Relaxed structures: Ti3MoC4

Films of Ti3MoC4 with (010) faces were cut to different thicknesses. Each has the bulk's composition, and bare surfaces. Indices refer to the conventional cell of the ordered crystal (C2/m). On the cubic axes of the simpler crystal in which Ti and Mo aren't told apart, (010) is of the type {110}. The in-plane lattice was held at the bulk's, and all atoms relaxed.

Ti3MoC4 (C2/m), relaxed in PBEsol:
{"group": "C2/m", "cell": {"a": 10.085, "b": 3.036, "c": 5.257, "beta": 100.17}, "sites": [["C", "4i", 0.1246, 0.5, 0.3755], ["C", "4i", 0.1258, 0, 0.8744], ["Mo", "2b", 0, 0.5, 0], ["Ti", "2c", 0, 0, 0.5], ["Ti", "4i", 0.2478, 0.5, 0.7488]]}

Ti3MoC4 (C2/m), relaxed in r2SCAN+D3(BJ):
{"group": "C2/m", "cell": {"a": 10.122, "b": 3.046, "c": 5.273, "beta": 100.17}, "sites": [["C", "4i", 0.1246, 0.5, 0.3756], ["C", "4i", 0.1258, 0, 0.8743], ["Mo", "2b", 0, 0.5, 0], ["Ti", "2c", 0, 0, 0.5], ["Ti", "4i", 0.2476, 0.5, 0.7487]]}

The (010) surface of Ti3MoC4 (C2/m), 4.6 Å film, relaxed in r2SCAN:
24
Lattice="5.294 -0.0008 0 -1.7942 10.0037 0 0 0 16.0357" pbc="T T F"
C 1.671 1.17 6.419
C 1.829 8.833 6.419
C -0.024 3.745 6.511
C 3.524 6.258 6.511
Ti 3.565 2.51 6.615
Ti 1.75 5.001 6.624
Ti -0.065 7.493 6.615
Mo 0 0 6.683
Ti 2.647 0 8.018
C 4.399 1.265 8.018
Ti 0.891 2.518 8.018
C 2.641 3.733 8.018
Mo -0.897 5.002 8.018
C 0.858 6.27 8.018
Ti 2.609 7.484 8.018
C -0.9 8.737 8.018
Mo 0 0 9.352
Ti 3.565 2.51 9.421
Ti 1.75 5.001 9.412
Ti -0.065 7.493 9.421
C -0.024 3.745 9.525
C 3.524 6.258 9.525
C 1.671 1.17 9.616
C 1.829 8.833 9.616

The (010) surface of Ti3MoC4 (C2/m), 4.6 Å film, relaxed in PBEsol:
24
Lattice="5.2568 -0.0003 0 -1.7806 9.9261 0 0 0 16.0357" pbc="T T F"
C 1.671 1.179 6.437
C 1.806 8.747 6.437
C -0.021 3.721 6.519
C 3.498 6.205 6.519
Ti 3.53 2.481 6.62
Ti 1.738 4.963 6.626
Ti -0.053 7.445 6.62
Mo 0 0 6.681
Ti 2.628 0 8.018
C 4.372 1.251 8.018
Ti 0.884 2.497 8.018
C 2.621 3.706 8.018
Mo -0.89 4.963 8.018
C 0.855 6.219 8.018
Ti 2.592 7.429 8.018
C -0.896 8.674 8.018
Mo 0 0 9.355
Ti 3.53 2.481 9.416
Ti 1.738 4.963 9.41
Ti -0.053 7.445 9.416
C -0.021 3.721 9.517
C 3.498 6.205 9.517
C 1.671 1.179 9.598
C 1.806 8.747 9.598

The (010) surface of Ti3MoC4 (C2/m), 6.1 Å film, relaxed in r2SCAN:
32
Lattice="5.294 -0.0008 0 -1.7942 10.0037 0 0 0 17.5535" pbc="T T F"
C 1.66 1.16 6.506
C -0.02 3.748 6.479
C 3.52 6.255 6.479
C 1.84 8.843 6.506
Ti 3.533 2.475 6.621
Ti 1.75 5.001 6.584
Ti -0.033 7.528 6.621
Mo 0 0 6.827
Mo -0.897 5.002 7.804
Ti 0.877 2.524 7.938
C 2.626 3.742 7.897
C 0.873 6.26 7.897
Ti 2.622 7.479 7.938
Ti 2.647 0 7.983
C 4.375 1.286 8.026
C -0.875 8.717 8.026
C 0.022 3.715 9.528
C 3.478 6.288 9.528
Ti 3.52 2.477 9.615
Ti 1.75 5.001 9.57
Ti -0.02 7.525 9.615
Mo 0 0 9.749
C 1.77 1.259 9.657
C 1.729 8.744 9.657
Mo -0.897 5.002 10.727
Ti 0.864 2.526 10.932
Ti 2.636 7.477 10.932
Ti 2.647 0 10.969
C 2.737 3.841 11.047
C 0.763 6.162 11.047
C 4.417 1.253 11.075
C -0.917 8.75 11.075

The (010) surface of Ti3MoC4 (C2/m), 6.1 Å film, relaxed in PBEsol:
32
Lattice="5.2568 -0.0003 0 -1.7806 9.9261 0 0 0 17.5535" pbc="T T F"
C 1.656 1.157 6.507
C -0.013 3.717 6.491
C 3.489 6.209 6.491
C 1.82 8.769 6.507
Ti 3.512 2.457 6.634
Ti 1.738 4.963 6.606
Ti -0.036 7.468 6.634
Mo 0 0 6.824
Mo -0.89 4.963 7.839
C 2.61 3.712 7.924
C 0.866 6.214 7.924
Ti 2.628 0 7.995
C 4.35 1.272 8.04
Ti 0.875 2.499 7.956
Ti 2.601 7.427 7.956
C -0.874 8.654 8.04
C 0.017 3.691 9.514
C 3.459 6.235 9.514
C 1.757 1.251 9.629
Ti 3.492 2.464 9.597
Ti 1.738 4.963 9.559
Ti -0.016 7.462 9.597
C 1.72 8.675 9.629
Mo 0 0 9.714
Mo -0.89 4.963 10.73
Ti 2.628 0 10.948
Ti 0.855 2.505 10.919
Ti 2.622 7.421 10.919
C 2.711 3.806 11.047
C 0.766 6.12 11.047
C 4.379 1.246 11.063
C -0.903 8.68 11.063

The (010) surface of Ti3MoC4 (C2/m), 7.6 Å film, relaxed in r2SCAN:
40
Lattice="5.294 -0.0008 0 -1.7942 10.0037 0 0 0 19.0713" pbc="T T F"
C 1.663 1.173 6.434
C 1.837 8.83 6.434
C -0.028 3.757 6.51
C 3.528 6.246 6.51
Ti 3.534 2.48 6.619
Ti 1.75 5.001 6.622
Ti -0.034 7.523 6.619
Mo 0 0 6.735
C 2.632 3.74 7.939
Mo -0.897 5.002 7.859
C 0.868 6.263 7.939
Ti 2.647 0 7.988
C 4.396 1.263 7.988
Ti 0.882 2.515 7.988
Ti 2.617 7.488 7.988
C -0.897 8.74 7.988
Mo 0 0 9.536
C 1.77 1.245 9.536
Ti 3.519 2.522 9.536
C 0.003 3.733 9.536
Ti 1.75 5.001 9.536
C 3.497 6.27 9.536
Ti -0.02 7.481 9.536
C 1.73 8.758 9.536
Ti 2.647 0 11.083
C 4.396 1.263 11.084
Ti 0.882 2.515 11.083
C 2.632 3.74 11.132
C 0.868 6.263 11.132
Ti 2.617 7.488 11.083
C -0.897 8.74 11.084
Mo -0.897 5.002 11.212
Mo 0 0 12.336
Ti 1.75 5.001 12.45
Ti 3.534 2.48 12.452
Ti -0.034 7.523 12.452
C 1.663 1.173 12.638
C -0.028 3.757 12.561
C 3.528 6.246 12.561
C 1.837 8.83 12.638

The (010) surface of Ti3MoC4 (C2/m), 7.6 Å film, relaxed in PBEsol:
40
Lattice="5.2568 -0.0003 0 -1.7806 9.9261 0 0 0 19.0713" pbc="T T F"
C 1.659 1.17 6.452
C -0.024 3.724 6.527
C 3.5 6.202 6.527
C 1.817 8.756 6.452
Ti 3.511 2.465 6.637
Ti 1.738 4.963 6.64
Ti -0.035 7.461 6.637
Mo 0 0 6.748
Mo -0.89 4.963 7.9
Ti 2.628 0 8
C 4.366 1.255 8.005
Ti 0.878 2.496 8.001
C 2.612 3.713 7.961
C 0.864 6.213 7.961
Ti 2.598 7.43 8.001
C -0.89 8.671 8.005
Mo 0 0 9.536
C 1.759 1.237 9.536
Ti 3.493 2.499 9.536
C 0 3.709 9.536
Ti 1.738 4.963 9.536
C 3.476 6.217 9.536
Ti -0.017 7.427 9.536
C 1.717 8.689 9.536
Ti 2.628 0 11.072
C 4.366 1.255 11.066
Ti 0.878 2.496 11.071
C 2.612 3.713 11.11
C 0.864 6.213 11.11
Ti 2.598 7.43 11.071
C -0.89 8.671 11.066
Mo -0.89 4.963 11.171
Mo 0 0 12.323
Ti 3.511 2.465 12.434
Ti 1.738 4.963 12.432
Ti -0.035 7.461 12.434
C -0.024 3.724 12.544
C 3.5 6.202 12.544
C 1.659 1.17 12.619
C 1.817 8.756 12.619

The (010) surface of Ti3MoC4 (C2/m), 7.6 Å film, relaxed in r2SCAN+D3(BJ):
40
Lattice="5.273 -0.0007 0 -1.7869 9.9634 0 0 0 19.0713" pbc="T T F"
C 1.66 1.171 6.431
C 1.826 8.792 6.431
C -0.027 3.742 6.509
C 3.513 6.221 6.509
Ti 3.518 2.47 6.619
Ti 1.743 4.981 6.622
Ti -0.032 7.493 6.619
Mo 0 0 6.735
C 2.621 3.725 7.943
Mo -0.893 4.982 7.867
C 0.865 6.238 7.943
Ti 2.637 0 7.993
C 4.378 1.259 7.99
Ti 0.879 2.506 7.993
Ti 2.607 7.457 7.993
C -0.892 8.703 7.99
Mo 0 0 9.536
C 1.764 1.241 9.536
Ti 3.505 2.511 9.536
C 0.003 3.719 9.536
Ti 1.743 4.981 9.536
C 3.483 6.244 9.536
Ti -0.019 7.451 9.536
C 1.722 8.721 9.536
Ti 2.637 0 11.078
C 4.378 1.259 11.081
Ti 0.879 2.506 11.079
C 2.621 3.725 11.128
C 0.865 6.238 11.128
Ti 2.607 7.457 11.079
C -0.892 8.703 11.081
Mo -0.893 4.982 11.204
Mo 0 0 12.336
Ti 1.743 4.981 12.45
Ti 3.518 2.47 12.452
Ti -0.032 7.493 12.452
C 1.66 1.171 12.64
C -0.027 3.742 12.562
C 3.513 6.221 12.562
C 1.826 8.792 12.64
